Relaxed structures: ZrO2

Hydrostatic pressure was applied to ZrO2. The atoms and the lattice relaxed at each pressure.

ZrO2 (P42/mnm), relaxed in r2SCAN (VASP):
{"group": "P4_2/mnm", "cell": {"a": 4.87, "c": 3.26}, "sites": [["O", "4f", 0.1943, 0.8057, 0.5], ["Zr", "2a", 0, 0, 0]]}

ZrO2 (P42/mnm), relaxed in SCAN (VASP):
{"group": "P4_2/mnm", "cell": {"a": 4.862, "c": 3.255}, "sites": [["O", "4f", 0.1943, 0.8057, 0.5], ["Zr", "2a", 0, 0, 0]]}

ZrO2 (P42/mnm), relaxed in HSEsol (VASP):
{"group": "P4_2/mnm", "cell": {"a": 4.825, "c": 3.235}, "sites": [["O", "4f", 0.194, 0.806, 0.5], ["Zr", "2a", 0, 0, 0]]}

ZrO2 (P42/mnm), at 2 GPa, relaxed in r2SCAN (VASP):
{"group": "P4_2/mnm", "cell": {"a": 4.851, "c": 3.254}, "sites": [["O", "4f", 0.1944, 0.8056, 0.5], ["Zr", "2a", 0, 0, 0]]}

ZrO2 (P42/mnm), at 2 GPa, relaxed in PBEsol (Quantum ESPRESSO):
{"group": "P4_2/mnm", "cell": {"a": 4.833, "c": 3.235}, "sites": [["O", "4f", 0.1944, 0.8056, 0.5], ["Zr", "2a", 0, 0, 0]]}

ZrO2 (P42/mnm), at 2 GPa, relaxed in SCAN (VASP):
{"group": "P4_2/mnm", "cell": {"a": 4.844, "c": 3.25}, "sites": [["O", "4f", 0.1944, 0.8056, 0.5], ["Zr", "2a", 0, 0, 0]]}

ZrO2 (P42/mnm), at 2 GPa, relaxed in HSEsol (VASP):
{"group": "P4_2/mnm", "cell": {"a": 4.808, "c": 3.229}, "sites": [["O", "4f", 0.1941, 0.8059, 0.5], ["Zr", "2a", 0, 0, 0]]}

ZrO2 (P42/mnm), at 4 GPa, relaxed in r2SCAN (VASP):
{"group": "P4_2/mnm", "cell": {"a": 4.834, "c": 3.249}, "sites": [["O", "4f", 0.1945, 0.8055, 0.5], ["Zr", "2a", 0, 0, 0]]}

ZrO2 (P42/mnm), at 4 GPa, relaxed in PBEsol (Quantum ESPRESSO):
{"group": "P4_2/mnm", "cell": {"a": 4.815, "c": 3.229}, "sites": [["O", "4f", 0.1945, 0.8055, 0.5], ["Zr", "2a", 0, 0, 0]]}

ZrO2 (P42/mnm), at 4 GPa, relaxed in SCAN (VASP):
{"group": "P4_2/mnm", "cell": {"a": 4.826, "c": 3.244}, "sites": [["O", "4f", 0.1945, 0.8055, 0.5], ["Zr", "2a", 0, 0, 0]]}

ZrO2 (P42/mnm), at 4 GPa, relaxed in HSEsol (VASP):
{"group": "P4_2/mnm", "cell": {"a": 4.791, "c": 3.224}, "sites": [["O", "4f", 0.1942, 0.8058, 0.5], ["Zr", "2a", 0, 0, 0]]}

ZrO2 (P42/mnm), at 6 GPa, relaxed in r2SCAN (VASP):
{"group": "P4_2/mnm", "cell": {"a": 4.817, "c": 3.243}, "sites": [["O", "4f", 0.1946, 0.8054, 0.5], ["Zr", "2a", 0, 0, 0]]}

ZrO2 (P42/mnm), at 6 GPa, relaxed in PBEsol (Quantum ESPRESSO):
{"group": "P4_2/mnm", "cell": {"a": 4.798, "c": 3.224}, "sites": [["O", "4f", 0.1946, 0.8054, 0.5], ["Zr", "2a", 0, 0, 0]]}

ZrO2 (P42/mnm), at 6 GPa, relaxed in SCAN (VASP):
{"group": "P4_2/mnm", "cell": {"a": 4.809, "c": 3.239}, "sites": [["O", "4f", 0.1946, 0.8054, 0.5], ["Zr", "2a", 0, 0, 0]]}

ZrO2 (P42/mnm), at 6 GPa, relaxed in HSEsol (VASP):
{"group": "P4_2/mnm", "cell": {"a": 4.775, "c": 3.219}, "sites": [["O", "4f", 0.1942, 0.8058, 0.5], ["Zr", "2a", 0, 0, 0]]}

ZrO2 (P42/mnm), at 8 GPa, relaxed in r2SCAN (VASP):
{"group": "P4_2/mnm", "cell": {"a": 4.801, "c": 3.238}, "sites": [["O", "4f", 0.1946, 0.8054, 0.5], ["Zr", "2a", 0, 0, 0]]}

ZrO2 (P42/mnm), at 8 GPa, relaxed in PBEsol (Quantum ESPRESSO):
{"group": "P4_2/mnm", "cell": {"a": 4.782, "c": 3.219}, "sites": [["O", "4f", 0.1947, 0.8053, 0.5], ["Zr", "2a", 0, 0, 0]]}

ZrO2 (P42/mnm), at 8 GPa, relaxed in SCAN (VASP):
{"group": "P4_2/mnm", "cell": {"a": 4.793, "c": 3.234}, "sites": [["O", "4f", 0.1946, 0.8054, 0.5], ["Zr", "2a", 0, 0, 0]]}

ZrO2 (P42/mnm), at 8 GPa, relaxed in HSEsol (VASP):
{"group": "P4_2/mnm", "cell": {"a": 4.76, "c": 3.215}, "sites": [["O", "4f", 0.1943, 0.8057, 0.5], ["Zr", "2a", 0, 0, 0]]}
